Relaxed structures from a DFT study of interstitial Ni in CdS (P63mc)

They can include metastable forms and reference structures, such as a clean host or a free molecule. Learned potentials proposed many of the starting structures, and made any amorphous part.

A periodic cell (Cd24NiS24, charge +2, atomic moments summing to 1.8 μB), relaxed in r2SCAN+rVV10:
49
Lattice="8.2872 0 -6.7361 -4.1436 7.1769 -6.7361 4.1436 7.1769 6.7361" pbc="T T T"
Ni 4.15 7.182 -11.392
S 4.129 4.77 -7.514
S 2.061 8.378 -7.518
S 6.222 8.368 -7.522
Cd 2.064 5.983 -6.726
Cd 6.202 5.973 -6.727
Cd 4.145 9.56 -6.731
S 4.071 2.447 -4.254
S 8.3 9.484 -4.253
S 0.096 9.626 -4.256
S 8.298 2.234 -4.242
S 6.217 5.909 -4.206
S 2.007 6.037 -4.207
S -2.203 6.071 -4.241
S 4.229 9.611 -4.211
S 6.366 13.243 -4.235
Cd 0.023 4.763 -3.351
Cd 4.079 4.83 -3.392
Cd 8.305 4.808 -3.351
Cd 6.234 8.303 -3.388
Cd 2.152 8.426 -3.388
Cd 4.123 11.964 -3.352
Cd 6.005 1.323 -3.24
Cd -1.838 8.504 -3.243
Cd 8.298 11.72 -3.235
S 2.058 1.199 -0.879
S 4.129 4.785 -0.869
S 2.072 8.367 -0.866
S 6.206 8.359 -0.866
S 10.346 8.351 -0.878
S 0.008 11.959 -0.88
S -0.031 4.797 -0.845
S 8.274 4.753 -0.845
S 4.166 11.963 -0.847
Cd -0.022 2.403 -0.134
Cd 10.343 5.95 -0.124
Cd 2.07 5.982 -0.053
Cd 6.194 5.973 -0.057
Cd 4.141 9.55 -0.053
Cd 2.091 13.151 -0.13
Cd 4.102 2.41 -0.042
Cd 8.277 9.518 -0.042
Cd 0.032 9.582 -0.041
S 2.088 5.899 2.487
S 6.292 6.037 2.484
S 4.076 9.603 2.488
Cd 4.227 4.837 3.315
Cd 2.083 8.288 3.315
Cd 6.154 8.419 3.315

A periodic cell (Cd24NiS24, charge +4), relaxed in r2SCAN+rVV10:
49
Lattice="8.2872 0 -6.7361 -4.1436 7.1769 -6.7361 4.1436 7.1769 6.7361" pbc="T T T"
Ni 4.023 7.033 -11.18
S 4.115 4.762 -7.489
S 2.062 8.377 -7.501
S 6.232 8.394 -7.463
Cd 6.189 5.982 -6.757
Cd 2.048 5.981 -6.728
Cd 4.131 9.576 -6.735
S 8.344 1.966 -4.332
S 4.127 2.408 -4.259
S -2.318 6.187 -4.275
S 0.066 9.594 -4.273
S 6.301 13.186 -4.264
S 2.071 6.039 -4.214
S 6.2 5.95 -4.242
S 8.29 9.508 -4.233
S 4.179 9.627 -4.221
Cd 4.126 4.795 -3.396
Cd 6.188 8.348 -3.401
Cd 2.127 8.418 -3.376
Cd 0.241 4.674 -3.276
Cd 8.32 5.141 -3.289
Cd 4.048 11.949 -3.32
Cd 6.056 1.317 -3.209
Cd 8.326 11.725 -3.193
Cd -1.834 8.532 -3.148
S 2.087 1.211 -0.944
S 4.125 4.785 -0.885
S 8.275 4.765 -0.852
S 10.333 8.349 -0.925
S 2.064 8.373 -0.869
S 6.207 8.359 -0.884
S 0.01 11.962 -0.897
S -0.043 4.773 -0.816
S 4.14 11.976 -0.828
Cd -0.01 2.342 -0.168
Cd 4.1 2.422 -0.055
Cd 2.068 5.988 -0.081
Cd 6.18 5.976 -0.067
Cd 10.365 5.965 -0.135
Cd 4.148 9.554 -0.083
Cd 2.067 13.193 -0.127
Cd 8.281 9.503 -0.043
Cd 0.063 9.61 -0.008
S 2.132 5.942 2.446
S 4.112 9.614 2.449
S 6.252 6.003 2.455
Cd 4.204 4.798 3.32
Cd 2.112 8.331 3.285
Cd 6.179 8.384 3.265

A periodic cell (Cd24NiS24, charge +4, atomic moments summing to 1.8 μB), relaxed in r2SCAN+rVV10:
49
Lattice="8.2872 0 -6.7361 -4.1436 7.1769 -6.7361 4.1436 7.1769 6.7361" pbc="T T T"
Ni 4.146 7.186 -11.436
S 4.131 4.762 -7.509
S 2.063 8.377 -7.516
S 6.234 8.366 -7.517
Cd 2.067 5.985 -6.733
Cd 6.199 5.973 -6.73
Cd 4.152 9.554 -6.736
S 8.292 2.218 -4.243
S 4.062 2.439 -4.244
S 6.21 5.899 -4.205
S 2.008 6.035 -4.21
S -2.23 6.076 -4.249
S 8.293 9.48 -4.245
S 0.085 9.624 -4.249
S 4.222 9.603 -4.209
S 6.381 13.25 -4.241
Cd 0.015 4.775 -3.359
Cd 4.069 4.824 -3.393
Cd 8.307 4.81 -3.361
Cd 6.225 8.293 -3.392
Cd 2.14 8.422 -3.39
Cd 4.131 11.964 -3.367
Cd 6.012 1.317 -3.241
Cd -1.855 8.496 -3.241
Cd 8.294 11.723 -3.233
S 2.056 1.204 -0.878
S 8.279 4.746 -0.853
S -0.025 4.813 -0.853
S 4.135 4.783 -0.866
S 2.08 8.372 -0.864
S 6.21 8.358 -0.865
S 10.356 8.356 -0.873
S 0.013 11.962 -0.879
S 4.172 11.963 -0.857
Cd -0.012 2.428 -0.121
Cd 10.343 5.95 -0.119
Cd 2.079 5.985 -0.051
Cd 6.206 5.969 -0.054
Cd 2.102 13.151 -0.122
Cd 4.108 2.405 -0.036
Cd 8.287 9.517 -0.029
Cd 0.04 9.588 -0.033
Cd 4.148 9.56 -0.047
S 2.09 5.907 2.487
S 6.286 6.035 2.484
S 4.066 9.608 2.489
Cd 4.221 4.833 3.321
Cd 2.077 8.29 3.328
Cd 6.14 8.414 3.321

A periodic cell (Cd24NiS24), relaxed in r2SCAN+rVV10:
49
Lattice="8.2872 0 -6.7361 -4.1436 7.1769 -6.7361 4.1436 7.1769 6.7361" pbc="T T T"
Cd 4.139 4.843 -10.091
Cd 2.11 8.363 -10.1
S 4.1 4.768 -7.557
S 2.052 8.373 -7.562
S 6.198 8.356 -7.447
Cd 8.152 2.443 -6.888
Cd 6.169 5.929 -6.707
Cd 2.054 5.999 -6.716
Cd -0.024 9.539 -6.686
Cd 8.299 9.546 -6.692
Cd 4.098 9.587 -6.721
Cd 6.216 13.157 -6.725
Ni -2.768 7.987 -5.532
S 8.367 2.243 -4.264
S -2.184 6.152 -4.263
S 4.168 2.39 -4.189
S 6.234 5.936 -4.179
S 2.069 5.988 -4.183
S 0.14 9.628 -4.159
S 4.201 9.568 -4.189
S 8.293 9.615 -4.174
S 6.192 13.157 -4.202
Cd -0.103 4.886 -3.475
Cd 2.055 1.246 -3.415
Cd 8.312 4.667 -3.426
Cd 6.263 8.339 -3.373
Cd 10.332 8.351 -3.401
Cd 4.147 11.953 -3.36
Cd 4.137 4.774 -3.349
Cd 2.163 8.369 -3.337
Cd -1.862 8.508 -3.153
S -0.051 4.814 -0.907
S 8.294 4.764 -0.873
S 10.259 8.345 -0.87
S -0.07 11.896 -0.876
S 2.074 1.201 -0.84
S 4.134 4.752 -0.815
S 2.057 8.338 -0.809
S 6.181 8.331 -0.833
S 4.154 11.917 -0.82
Cd 2.036 13.029 -0.14
Cd 2.051 5.93 -0.021
Cd 6.226 5.935 -0.014
Cd 4.127 9.52 0.02
Cd 8.219 9.553 0.011
S 2.06 5.961 2.513
S 6.25 6.02 2.531
S 4.104 9.613 2.553
Cd 4.171 4.847 3.331

A periodic cell (Cd24NiS24, charge +1, atomic moments summing to 0.9 μB), relaxed in r2SCAN+rVV10:
49
Lattice="8.2872 0 -6.7361 -4.1436 7.1769 -6.7361 4.1436 7.1769 6.7361" pbc="T T T"
Ni 4.185 7.205 -11.038
S 4.123 4.765 -7.503
S 2.059 8.383 -7.504
S 6.23 8.365 -7.509
Cd 2.052 5.98 -6.718
Cd 6.212 5.959 -6.732
Cd 4.151 9.573 -6.736
S 8.289 2.282 -4.265
S -2.168 6.041 -4.274
S 6.35 13.232 -4.281
S 4.116 2.432 -4.237
S 6.212 5.942 -4.205
S 2.012 6.012 -4.194
S 8.303 9.531 -4.241
S 0.058 9.6 -4.242
S 4.205 9.614 -4.208
Cd -0.034 4.773 -3.386
Cd 4.095 4.819 -3.39
Cd 8.286 4.765 -3.389
Cd 6.237 8.337 -3.398
Cd 2.131 8.413 -3.395
Cd 4.183 11.995 -3.381
Cd -1.905 8.466 -3.251
Cd 6.064 1.261 -3.248
Cd 8.277 11.802 -3.245
S 2.064 1.204 -0.91
S -0.033 4.77 -0.867
S 4.133 4.785 -0.862
S 8.293 4.761 -0.869
S 2.071 8.364 -0.868
S 6.206 8.362 -0.868
S 10.336 8.357 -0.911
S 0.008 11.946 -0.918
S 4.152 11.977 -0.866
Cd -0.024 2.36 -0.099
Cd 2.05 5.97 -0.064
Cd 6.215 5.968 -0.065
Cd 10.377 5.968 -0.109
Cd 4.14 9.568 -0.066
Cd 2.055 13.168 -0.107
Cd 4.095 2.406 -0.033
Cd 8.281 9.515 -0.028
Cd 0.034 9.588 -0.032
S 2.068 5.915 2.475
S 6.29 6.014 2.474
S 4.105 9.59 2.472
Cd 4.207 4.827 3.285
Cd 2.083 8.309 3.292
Cd 6.181 8.406 3.293

A periodic cell (Cd24NiS24, charge +3, atomic moments summing to 1 μB), relaxed in r2SCAN+rVV10:
49
Lattice="8.2872 0 -6.7361 -4.1436 7.1769 -6.7361 4.1436 7.1769 6.7361" pbc="T T T"
Ni 4.15 7.182 -11.386
S 4.13 4.768 -7.515
S 2.064 8.38 -7.519
S 6.227 8.368 -7.519
Cd 2.066 5.987 -6.728
Cd 6.202 5.973 -6.727
Cd 4.149 9.564 -6.727
S 4.064 2.44 -4.255
S 8.293 9.481 -4.255
S 0.089 9.62 -4.256
S 8.294 2.23 -4.244
S 6.218 5.9 -4.209
S 2.015 6.033 -4.21
S -2.208 6.068 -4.24
S 4.225 9.605 -4.209
S 6.366 13.244 -4.236
Cd 0.027 4.769 -3.351
Cd 4.079 4.823 -3.392
Cd 6.228 8.294 -3.392
Cd 2.145 8.421 -3.387
Cd 4.122 11.964 -3.358
Cd 8.31 4.808 -3.347
Cd 6.005 1.32 -3.239
Cd -1.845 8.5 -3.237
Cd 8.296 11.72 -3.237
S 2.057 1.203 -0.887
S 4.133 4.786 -0.872
S 2.075 8.368 -0.866
S 6.204 8.359 -0.87
S 10.346 8.357 -0.884
S 0.01 11.964 -0.88
S 4.167 11.968 -0.851
S -0.029 4.798 -0.848
S 8.28 4.755 -0.845
Cd -0.017 2.405 -0.128
Cd 2.075 5.983 -0.052
Cd 6.202 5.974 -0.051
Cd 10.349 5.958 -0.12
Cd 4.146 9.56 -0.052
Cd 2.096 13.158 -0.125
Cd 4.106 2.411 -0.039
Cd 8.281 9.519 -0.036
Cd 0.039 9.592 -0.038
S 2.088 5.902 2.484
S 6.282 6.033 2.484
S 4.068 9.609 2.484
Cd 4.219 4.828 3.319
Cd 2.079 8.286 3.314
Cd 6.141 8.412 3.31

A periodic cell (Cd24NiS24, charge +2, atomic moments summing to 1.8 μB), relaxed in r2SCAN+rVV10:
49
Lattice="8.2872 0 -6.7361 -4.1436 7.1769 -6.7361 4.1436 7.1769 6.7361" pbc="T T T"
Cd 2.06 8.273 -10.131
Cd 6.173 8.338 -10.143
S 6.28 8.286 -7.605
S 4.19 4.668 -7.547
S 2.155 8.256 -7.372
Cd 1.973 5.617 -6.982
Cd 4.361 9.71 -6.966
Cd -0.02 9.525 -6.762
Cd 8.299 2.346 -6.695
Cd 6.248 5.905 -6.742
Cd 8.282 9.52 -6.657
Cd 6.251 13.149 -6.675
Ni 3.13 7.682 -5.403
S 2.105 6.033 -4.298
S 4.069 9.381 -4.302
S 6.195 5.937 -4.221
S -2.084 5.954 -4.217
S -0.084 9.603 -4.225
S 4.137 2.312 -4.141
S 8.232 2.369 -4.138
S 8.258 9.524 -4.15
S 6.184 13.046 -4.125
Cd 4.03 11.906 -3.472
Cd 4.165 4.716 -3.394
Cd -0.07 4.758 -3.352
Cd 8.282 4.783 -3.369
Cd 6.239 8.284 -3.329
Cd 10.367 8.376 -3.346
Cd 8.319 11.903 -3.35
Cd 1.782 8.472 -3.096
S 4.126 4.712 -0.876
S 3.993 11.806 -0.936
S 2.073 1.136 -0.808
S 0.02 4.72 -0.845
S 8.275 4.881 -0.829
S 6.217 8.338 -0.821
S 10.396 8.328 -0.809
S -0.037 11.88 -0.794
S 2.068 8.277 -0.693
Cd 6.128 5.953 -0.002
Cd 8.319 9.445 0.048
Cd 4.163 9.477 0.049
Cd 2.016 13.108 -0.008
Cd 2.079 5.85 0.051
S 6.133 5.943 2.52
S 2.042 5.988 2.556
S 4.163 9.571 2.558
Cd 4.07 4.801 3.427
Cd 6.189 8.313 3.401

A periodic cell (Cd24NiS24, charge +2, atomic moments summing to 1.8 μB), relaxed in r2SCAN+rVV10:
49
Lattice="8.2872 0 -6.7361 -4.1436 7.1769 -6.7361 4.1436 7.1769 6.7361" pbc="T T T"
Cd 4.161 4.837 -10.095
Cd 2.01 8.31 -9.966
S 4.14 4.803 -7.572
S 2.014 8.379 -7.46
S 6.241 8.302 -7.418
Cd 4.232 2.418 -6.811
Cd 6.218 5.893 -6.686
Cd 2.075 5.974 -6.701
Cd 4.144 9.563 -6.702
Cd 8.29 9.573 -6.675
Cd 6.295 13.215 -6.715
Cd 8.459 2.463 -6.048
S 4.242 2.414 -4.264
S -2.088 6.029 -4.269
S 2.135 5.987 -4.167
S 6.264 5.963 -4.169
S -0.025 9.539 -4.21
S 4.155 9.552 -4.16
S 6.231 13.183 -4.194
S 8.273 9.609 -4.145
S 8.322 2.386 -3.686
Cd 0.004 4.897 -3.545
Cd 10.231 8.249 -3.477
Cd 4.196 4.777 -3.351
Cd 2.069 8.394 -3.362
Cd -0.012 11.915 -3.365
Cd 4.202 11.933 -3.351
Cd 6.213 8.356 -3.344
Cd 8.298 4.887 -3.179
Cd -1.945 8.302 -3.176
Ni -0.059 2.381 -1.93
S 1.869 1.314 -0.93
S -0.029 4.548 -0.896
S 10.595 8.488 -0.87
S 4.143 4.775 -0.827
S 2.039 8.334 -0.808
S 6.284 8.353 -0.788
S -0.014 11.936 -0.841
S 4.124 11.989 -0.796
S 8.339 4.831 -0.682
Cd 4.154 9.546 -0.173
Cd 2.047 5.925 -0.07
Cd 2.016 13.189 -0.083
Cd 4.081 2.409 0.003
Cd 6.204 5.956 0.044
S 2.059 5.896 2.476
S 4.168 9.523 2.539
S 6.227 5.906 2.579
Cd 6.403 8.295 3.182

A periodic cell (Cd24NiS24, charge +1, atomic moments summing to 0.9 μB), relaxed in r2SCAN+rVV10:
49
Lattice="8.2872 0 -6.7361 -4.1436 7.1769 -6.7361 4.1436 7.1769 6.7361" pbc="T T T"
Cd 2.027 8.352 -10.076
S 4.095 4.778 -7.599
S 2.115 8.361 -7.557
S 6.216 8.307 -7.535
Cd 8.256 9.567 -6.775
Cd 6.163 5.913 -6.731
Cd 2.047 5.974 -6.74
Cd 0.072 9.537 -6.704
Cd 4.18 9.586 -6.749
S -2.137 6.031 -4.26
S 6.212 13.19 -4.26
S 4.151 2.385 -4.243
S 2.127 6.009 -4.202
S 6.207 5.984 -4.207
S 0.005 9.569 -4.181
S 4.127 9.592 -4.212
S 8.201 9.605 -4.242
S 8.286 2.398 -4.029
Cd 10.169 8.265 -3.554
Cd -0.013 4.976 -3.516
Cd 2.113 1.186 -3.37
Cd 4.17 4.748 -3.368
Cd 2.087 8.402 -3.352
Cd 6.163 8.371 -3.373
Cd 4.166 11.978 -3.389
Cd 8.265 11.982 -3.384
Cd 8.261 4.832 -3.332
Cd -2.03 8.374 -3.309
Ni -0.645 2.721 -2.129
S -0.125 4.594 -0.903
S 10.435 8.499 -0.923
S -0.013 11.955 -0.872
S 2.18 1.126 -0.83
S 4.141 4.736 -0.839
S 8.317 4.822 -0.813
S 2.018 8.283 -0.811
S 6.227 8.335 -0.834
S 4.164 11.887 -0.841
Cd 2.009 5.843 -0.108
Cd 10.399 6.042 -0.057
Cd 4.115 9.478 -0.087
Cd 2.091 13.072 -0.058
Cd 6.202 5.948 0.004
Cd 8.284 9.579 -0.04
Cd 0.23 2.209 0.293
S 2.05 5.907 2.44
S 6.221 5.985 2.536
S 4.146 9.561 2.538
Cd 4.155 4.793 3.335

A periodic cell (Cd24NiS24), relaxed in r2SCAN+rVV10:
49
Lattice="8.2872 0 -6.7361 -4.1436 7.1769 -6.7361 4.1436 7.1769 6.7361" pbc="T T T"
Cd 4.134 4.838 -10.115
Cd 6.219 8.453 -10.062
Cd 2.124 8.442 -10
Ni 4.268 10.266 -9.085
S 4.108 4.716 -7.579
S 2.022 8.274 -7.472
S 6.193 8.36 -7.525
Cd 6.158 5.953 -6.814
Cd 2.045 5.88 -6.693
Cd -0.043 9.515 -6.729
Cd 8.264 9.546 -6.729
Cd 6.213 13.086 -6.736
Cd 4.082 9.486 -6.587
S 8.294 2.343 -4.324
S 6.113 6.105 -4.282
S 4.177 2.365 -4.204
S -2.063 6.036 -4.162
S 2.102 5.977 -4.166
S 0.016 9.58 -4.2
S 8.301 9.616 -4.197
S 6.216 13.222 -4.196
S 4.139 9.625 -4.117
Cd 8.291 5.096 -3.735
Cd 4.174 4.742 -3.385
Cd 0.003 4.821 -3.378
Cd 2.07 8.375 -3.376
Cd 0.015 11.959 -3.358
Cd 6.235 8.451 -3.343
Cd 4.16 12.042 -3.35
S 2.06 1.142 -0.871
S 4.145 4.715 -0.861
S 8.325 4.699 -0.935
S 10.335 8.306 -0.866
S -0.012 4.781 -0.831
S 6.215 8.302 -0.817
S 2.049 8.372 -0.846
S 0.012 11.936 -0.832
S 4.111 11.92 -0.816
Cd -0.02 2.354 -0.171
Cd 6.238 5.869 -0.059
Cd 2.103 5.971 -0.097
Cd 4.138 9.518 -0.018
Cd 8.287 9.504 0.003
Cd 2.06 13.131 0.044
S 2.198 6.089 2.434
S 6.222 5.972 2.487
S 4.184 9.612 2.523
Cd 2.103 8.443 3.337
Cd 6.232 8.357 3.317

A periodic cell (Cd24NiS24), relaxed in r2SCAN+rVV10:
49
Lattice="8.2872 0 -6.7361 -4.1436 7.1769 -6.7361 4.1436 7.1769 6.7361" pbc="T T T"
Ni 4.216 7.219 -10.957
Cd 4.168 4.717 -9.989
S 4.12 4.754 -7.49
S 2.045 8.38 -7.488
S 6.241 8.365 -7.484
Cd 2.034 5.965 -6.722
Cd 6.21 5.95 -6.719
Cd 4.147 9.566 -6.725
S 8.273 2.299 -4.276
S -2.156 6.034 -4.301
S 6.351 13.236 -4.297
S 4.149 2.396 -4.219
S 6.228 5.95 -4.189
S 2.036 5.998 -4.191
S 0.002 9.574 -4.224
S 4.179 9.611 -4.194
S 8.294 9.583 -4.215
Cd 8.316 4.725 -3.402
Cd -0.068 4.816 -3.398
Cd 4.12 4.792 -3.402
Cd 2.098 8.407 -3.406
Cd 6.235 8.355 -3.408
Cd 4.242 12.033 -3.426
Cd 6.153 1.248 -3.252
Cd -1.982 8.425 -3.245
S 2.058 1.204 -0.933
S -0.041 4.747 -0.866
S 4.129 4.777 -0.863
S 8.306 4.757 -0.869
S 2.064 8.365 -0.868
S 6.208 8.361 -0.869
S 10.332 8.352 -0.934
S 0.004 11.94 -0.94
S 4.132 11.982 -0.89
Cd -0.031 2.323 -0.066
Cd 2.037 5.962 -0.074
Cd 6.222 5.959 -0.073
Cd 10.397 5.977 -0.085
Cd 4.139 9.578 -0.078
Cd 2.031 13.178 -0.094
Cd 4.079 2.393 -0.02
Cd 8.292 9.507 -0.013
Cd 0.034 9.602 -0.008
S 2.07 5.953 2.465
S 6.272 5.995 2.466
S 4.124 9.606 2.461
Cd 4.186 4.811 3.266
Cd 2.084 8.352 3.272
Cd 6.189 8.393 3.273

A periodic cell (Cd24NiS24, charge +2, atomic moments summing to 1.7 μB), relaxed in r2SCAN+rVV10:
49
Lattice="8.2872 0 -6.7361 -4.1436 7.1769 -6.7361 4.1436 7.1769 6.7361" pbc="T T T"
Ni 5.162 10.183 -8.799
S 6.112 8.493 -7.69
S 4.048 4.764 -7.607
S 1.968 8.284 -7.621
Cd 6.092 5.968 -6.861
Cd 1.984 5.913 -6.704
Cd 8.277 9.601 -6.732
Cd 3.831 9.411 -6.482
S 6.091 6.085 -4.329
S 0.08 9.607 -4.264
S 6.215 13.18 -4.274
S 4.154 2.402 -4.198
S -2.071 5.845 -4.221
S 2.055 6.014 -4.189
S 8.294 9.561 -4.221
S 4.151 9.614 -4.087
S 8.373 2.457 -4.043
Cd 8.218 5.097 -3.642
Cd -1.843 8.194 -3.623
Cd 2.09 1.191 -3.354
Cd 6.202 1.187 -3.416
Cd 4.112 4.786 -3.404
Cd 8.219 11.944 -3.391
Cd 0.05 4.75 -3.339
Cd 2.079 8.37 -3.311
Cd 6.249 8.415 -3.343
Cd 4.169 12.041 -3.343
S 8.299 4.674 -0.97
S 4.119 4.754 -0.878
S -0.039 11.949 -0.883
S 2.005 1.16 -0.797
S -0.043 4.835 -0.785
S 6.214 8.314 -0.834
S 2.019 8.367 -0.807
S 10.32 8.392 -0.814
S 4.1 11.902 -0.836
Cd -0.038 2.423 -0.084
Cd 4.083 2.373 -0.064
Cd 10.362 5.988 -0.056
Cd 6.143 5.941 -0.017
Cd 2.094 5.984 -0.02
Cd 4.132 9.511 -0.003
Cd 8.238 9.57 0.013
Cd 2.049 13.101 -0.026
S 2.141 6.046 2.518
S 6.255 5.995 2.492
S 4.187 9.569 2.534
Cd 4.196 4.81 3.334
Cd 2.107 8.442 3.374

A periodic cell (Cd24NiS24, charge +1, atomic moments summing to 0.9 μB), relaxed in r2SCAN+rVV10:
49
Lattice="8.2872 0 -6.7361 -4.1436 7.1769 -6.7361 4.1436 7.1769 6.7361" pbc="T T T"
Ni 4.756 9.945 -8.888
S 4.096 4.783 -7.584
S 1.959 8.287 -7.573
S 6.099 8.549 -7.645
Cd 6.123 6.072 -6.859
Cd 2.007 5.906 -6.707
Cd 8.242 9.621 -6.735
Cd 3.875 9.438 -6.457
S 6.171 6.058 -4.308
S 0.086 9.614 -4.268
S 4.153 2.401 -4.207
S 8.289 2.408 -4.219
S -2.063 5.934 -4.205
S 2.081 5.996 -4.185
S 8.298 9.591 -4.212
S 6.213 13.173 -4.245
S 4.154 9.589 -4.041
Cd 8.287 5.005 -3.56
Cd -1.886 8.303 -3.528
Cd 6.199 1.186 -3.374
Cd 0.036 4.774 -3.358
Cd 4.162 4.79 -3.41
Cd 8.254 11.975 -3.377
Cd 2.065 8.358 -3.31
Cd 6.271 8.393 -3.333
Cd 4.157 12.029 -3.342
S 8.348 4.641 -0.932
S 4.145 4.774 -0.88
S 0.007 11.983 -0.865
S 2.008 1.183 -0.848
S -0.05 4.852 -0.816
S 6.227 8.308 -0.815
S 2.005 8.383 -0.8
S 10.319 8.356 -0.841
S 4.107 11.904 -0.825
Cd -0.052 2.428 -0.124
Cd 4.069 2.392 -0.063
Cd 6.242 5.894 -0.051
Cd 2.089 5.984 -0.044
Cd 10.358 5.955 -0.039
Cd 4.133 9.504 -0.011
Cd 8.267 9.568 -0.001
Cd 2.072 13.146 -0.009
S 2.148 6.047 2.488
S 6.244 5.978 2.479
S 4.175 9.582 2.526
Cd 6.23 8.359 3.336
Cd 4.172 4.804 3.351
Cd 2.097 8.427 3.356

A periodic cell (Cd48NiS48, charge +2, atomic moments summing to 1.8 μB), relaxed in r2SCAN+rVV10:
97
Lattice="0 0 13.4722 12.4308 7.1769 0 0 14.3539 0" pbc="T T T"
Ni 0.007 0.003 2.019
S 0.004 2.2 2.518
S 2.096 5.903 2.528
S 6.279 6.036 2.529
S 0.005 9.476 2.498
S 4.069 9.598 2.529
S 8.209 9.618 2.497
S 10.348 13.076 2.529
S 6.162 13.218 2.528
S 1.907 13.254 2.518
S 4.226 16.792 2.496
S 8.371 16.772 2.529
S 10.536 20.434 2.515
Cd 0.008 4.812 3.394
Cd 4.226 4.817 3.377
Cd 2.067 8.29 3.377
Cd 6.15 8.426 3.377
Cd 4.175 11.953 3.394
Cd 8.214 11.996 3.377
Cd 10.375 15.465 3.378
Cd 6.287 15.608 3.379
Cd 8.272 19.127 3.392
Cd 10.15 8.502 3.538
Cd 0.009 11.714 3.541
Cd 2.291 15.673 3.537
S 4.157 4.782 5.897
S 2.064 8.354 5.897
S 6.202 8.382 5.897
S 12.429 11.93 5.897
S 4.118 11.973 5.897
S 8.268 11.959 5.897
S 10.363 15.53 5.898
S 6.224 15.562 5.899
S 8.309 19.148 5.897
S 10.34 8.378 6
S 2.086 15.555 5.996
S 12.429 19.114 6.003
Cd 2.08 5.963 6.727
Cd 6.218 5.991 6.728
Cd 4.125 9.565 6.728
Cd 10.346 13.139 6.728
Cd 6.208 13.172 6.727
Cd 8.303 16.741 6.729
Cd 8.236 9.591 6.783
Cd 12.429 9.575 6.799
Cd 2.079 13.149 6.802
Cd 12.428 16.685 6.783
Cd 4.186 16.768 6.781
Cd 10.346 20.325 6.803
S 0.002 2.394 9.319
S 2.075 5.966 9.253
S 6.224 5.982 9.255
S 0.002 9.545 9.3
S 4.135 9.57 9.254
S 8.271 9.575 9.299
S 10.358 13.143 9.255
S 2.078 13.152 9.321
S 6.209 13.162 9.254
S 8.299 16.746 9.255
S 4.159 16.75 9.298
S 10.356 20.328 9.322
Cd 0.001 4.803 10.098
Cd 4.154 4.799 10.087
Cd 2.087 8.35 10.088
Cd 6.194 8.367 10.088
Cd 10.342 8.38 10.096
Cd 0.002 11.935 10.096
Cd 4.165 11.948 10.1
Cd 8.278 11.978 10.09
Cd 6.238 15.546 10.087
Cd 10.348 15.527 10.09
Cd 2.088 15.555 10.1
Cd 8.27 19.124 10.101
S 4.148 4.791 12.627
S 8.254 4.764 12.646
S 2.076 8.359 12.627
S 6.2 8.37 12.627
S 10.348 8.374 12.649
S 0 11.948 12.649
S 4.176 11.94 12.645
S 8.28 11.969 12.628
S 12.429 11.997 12.643
S 6.224 15.549 12.627
S 10.351 15.537 12.628
S 2.075 1.196 12.656
Cd 12.426 9.618 13.345
Cd 2.114 13.127 13.345
Cd 10.318 20.307 13.344
Cd 4.162 2.402 13.42
Cd 8.262 9.578 13.419
Cd 12.429 16.716 13.42
Cd 2.092 5.981 13.458
Cd 6.199 5.993 13.46
Cd 4.134 9.546 13.46
Cd 6.229 13.174 13.46
Cd 10.336 13.159 13.46
Cd 8.291 16.723 13.46

A periodic cell (Cd48NiS48), relaxed in r2SCAN+rVV10:
97
Lattice="0 0 13.4722 12.4308 7.1769 0 0 14.3539 0" pbc="T T T"
Cd 6.196 13.048 0.024
Cd 10.371 13.055 0.022
Cd 4.104 16.707 0.008
Cd 8.268 16.61 0.134
S 0.016 2.387 2.526
S 2.066 5.974 2.532
S 6.219 5.97 2.476
S 0.014 9.558 2.532
S 4.131 9.563 2.524
S 8.288 9.576 2.505
S 2.086 13.153 2.531
S 4.13 16.735 2.541
S 10.364 20.325 2.486
S 6.221 13.119 2.557
S 10.355 13.116 2.556
S 8.286 16.733 2.632
Cd 4.15 4.782 3.33
Cd 8.291 4.815 3.349
Cd 6.218 8.366 3.295
Cd 10.36 8.369 3.301
Cd 0.005 11.957 3.325
Cd 10.396 15.511 3.349
Cd 0.006 4.77 3.387
Cd 2.075 8.36 3.378
Cd 4.141 11.944 3.389
Cd 8.287 11.941 3.419
Cd 2.067 15.536 3.386
Cd 6.178 15.51 3.359
S 6.213 8.432 5.838
S 10.36 8.432 5.841
S 2.071 1.204 5.919
S 4.123 4.773 5.867
S 8.286 4.868 5.895
S 2.074 8.378 5.912
S 0.02 11.948 5.865
S 4.152 11.994 5.92
S 8.284 11.986 5.949
S 12.419 11.987 5.919
S 10.381 15.548 5.888
S 6.202 15.552 5.895
Cd 8.297 16.788 6.528
Cd 6.154 6.045 6.632
Cd 10.421 6.042 6.63
Cd -0.001 2.411 6.729
Cd 2.073 5.982 6.739
Cd 4.141 9.59 6.72
Cd 8.285 9.575 6.734
Cd 2.064 13.161 6.745
Cd 4.149 2.397 6.751
Cd -0.001 9.573 6.752
Cd 6.216 13.181 6.797
Cd 10.354 13.177 6.792
S 8.291 16.714 9.111
S 6.084 6.138 9.168
S 10.475 6.136 9.167
S 0.022 2.468 9.261
S 2.101 6.004 9.27
S 0.005 9.569 9.282
S 4.132 9.649 9.253
S 8.293 9.622 9.267
S 2.04 13.177 9.274
S 6.212 13.249 9.324
S 10.368 13.243 9.32
S 4.153 16.74 9.283
Cd 8.274 5.135 9.712
Cd 2.058 1.215 10.087
Cd 4.159 4.766 10.099
Cd 0.01 4.859 10.101
Cd 2.102 8.396 10.086
Cd 6.195 8.491 10.112
Cd 10.389 8.486 10.118
Cd 4.139 12.04 10.098
Cd 8.288 12.03 10.085
Cd 12.397 19.128 10.101
Cd 6.26 15.661 10.217
Cd 10.338 15.651 10.204
Ni 8.336 17.464 11.08
S 8.302 19.018 12.55
S 0.01 4.721 12.636
S 4.122 4.735 12.628
S 2.073 8.325 12.622
S 6.218 8.3 12.636
S 10.345 8.305 12.639
S 0.025 11.913 12.629
S 4.131 11.891 12.632
S 8.284 11.919 12.626
S 2.056 15.505 12.623
S 6.166 15.454 12.743
S 10.378 15.46 12.738
Cd 6.237 5.872 13.395
Cd 8.279 9.533 13.442
Cd 10.352 20.232 13.406
Cd 2.058 5.946 13.47
Cd 0.014 9.528 13.468
Cd 4.142 9.5 13.463
Cd 12.418 9.509 13.465
Cd 2.092 13.125 13.469
